Relaxed structures: In2GaPSb2

Films of In2GaPSb2 with (11-20) faces were cut to different thicknesses. Each has the bulk's composition, and bare surfaces. Indices refer to the conventional cell of the ordered crystal (P3m1). The in-plane lattice was held at the bulk's, and all atoms relaxed.

The (11-20) surface of In2GaPSb2 (P3m1), 4.4 Å film, relaxed in r2SCAN:
12
Lattice="10.7686 0 0 0 7.5898 0 0 0 15.1806" pbc="T T F"
Sb 4.681 6.527 6.001
Sb 8.115 3.938 6.244
P 1.076 1.492 6.458
Ga 7.006 6.15 7.194
In 3.428 1.1 7.301
In 10.692 3.564 7.339
In 10.692 7.359 7.842
In 3.428 4.894 7.88
Ga 7.006 2.355 7.986
P 1.076 5.287 8.723
Sb 8.115 0.143 8.936
Sb 4.681 2.732 9.179

The (11-20) surface of In2GaPSb2 (P3m1), 4.4 Å film, relaxed in PBEsol:
12
Lattice="10.7184 0 0 0 7.5541 0 0 0 15.1806" pbc="T T F"
Sb 4.661 6.492 6.006
Sb 8.085 3.939 6.231
P 1.068 1.477 6.441
Ga 6.974 6.127 7.217
In 3.405 1.087 7.306
In 10.642 3.54 7.342
In 10.642 7.317 7.838
In 3.405 4.864 7.874
Ga 6.974 2.35 7.963
P 1.068 5.254 8.74
Sb 8.085 0.162 8.95
Sb 4.661 2.715 9.174

The (11-20) surface of In2GaPSb2 (P3m1), 6.5 Å film, relaxed in r2SCAN:
18
Lattice="10.7686 0 0 0 7.5898 0 0 0 17.3611" pbc="T T F"
Sb 4.5 6.223 6.064
Sb 8.037 3.792 6.256
P 0.886 1.298 6.422
In 3.367 1.081 6.808
Ga 6.997 6.135 6.909
In 10.766 3.612 6.971
In 0.225 0.169 8.681
Sb 8.115 0.185 8.681
Sb 4.695 2.707 8.681
Ga 7.376 2.792 8.681
P 1.054 5.251 8.681
In 3.655 5.333 8.681
In 10.766 3.612 10.39
Ga 6.997 6.135 10.452
In 3.367 1.081 10.553
P 0.886 1.298 10.939
Sb 8.037 3.792 11.105
Sb 4.5 6.223 11.297

The (11-20) surface of In2GaPSb2 (P3m1), 6.5 Å film, relaxed in PBEsol:
18
Lattice="10.7184 0 0 0 7.5541 0 0 0 17.3611" pbc="T T F"
Sb 4.475 6.18 6.074
Sb 7.997 3.775 6.255
P 0.876 1.28 6.42
In 3.349 1.064 6.836
Ga 6.962 6.109 6.934
In 10.712 3.586 6.991
In 0.233 0.177 8.681
Sb 8.085 0.205 8.681
Sb 4.683 2.703 8.681
Ga 7.359 2.809 8.681
P 1.047 5.23 8.681
In 3.637 5.321 8.681
In 10.712 3.586 10.37
Ga 6.962 6.109 10.428
In 3.349 1.064 10.525
P 0.876 1.28 10.941
Sb 7.997 3.775 11.106
Sb 4.475 6.18 11.287

The (11-20) surface of In2GaPSb2 (P3m1), 8.7 Å film, relaxed in r2SCAN:
24
Lattice="10.7686 0 0 0 7.5898 0 0 0 19.5417" pbc="T T F"
Sb 4.542 6.26 5.935
Sb 8.019 3.773 6.257
P 0.878 1.298 6.454
In 3.346 1.014 6.892
Ga 6.972 6.092 6.981
In 10.689 3.554 7.153
In 3.581 5.228 8.42
In 0.202 0.095 8.611
Ga 7.261 2.67 8.571
Sb 8.105 0.122 8.737
Sb 4.614 2.644 8.751
P 1.018 5.197 8.758
P 1.018 1.402 10.784
Sb 8.105 3.917 10.805
Sb 4.614 6.439 10.791
In 0.202 3.89 10.931
Ga 7.261 6.464 10.97
In 3.581 1.434 11.122
In 10.689 7.348 12.389
Ga 6.972 2.298 12.561
In 3.346 4.809 12.649
P 0.878 5.093 13.088
Sb 8.019 7.568 13.285
Sb 4.542 2.466 13.607

The (11-20) surface of In2GaPSb2 (P3m1), 8.7 Å film, relaxed in PBEsol:
24
Lattice="10.7184 0 0 0 7.5541 0 0 0 19.5417" pbc="T T F"
Sb 4.525 6.231 5.941
Sb 7.98 3.759 6.26
P 0.866 1.283 6.464
In 3.324 0.997 6.932
Ga 6.938 6.066 7.012
In 10.631 3.526 7.186
In 3.566 5.203 8.41
In 0.207 0.097 8.625
Ga 7.231 2.668 8.569
Sb 8.074 0.133 8.754
Sb 4.593 2.631 8.773
P 1.016 5.176 8.764
P 1.016 1.399 10.777
Sb 8.074 3.91 10.787
Sb 4.593 6.408 10.769
In 0.207 3.874 10.917
Ga 7.231 6.445 10.973
In 3.566 1.426 11.131
In 10.631 7.304 12.356
Ga 6.938 2.289 12.53
In 3.324 4.774 12.609
P 0.866 5.061 13.078
Sb 7.98 7.536 13.282
Sb 4.525 2.454 13.601
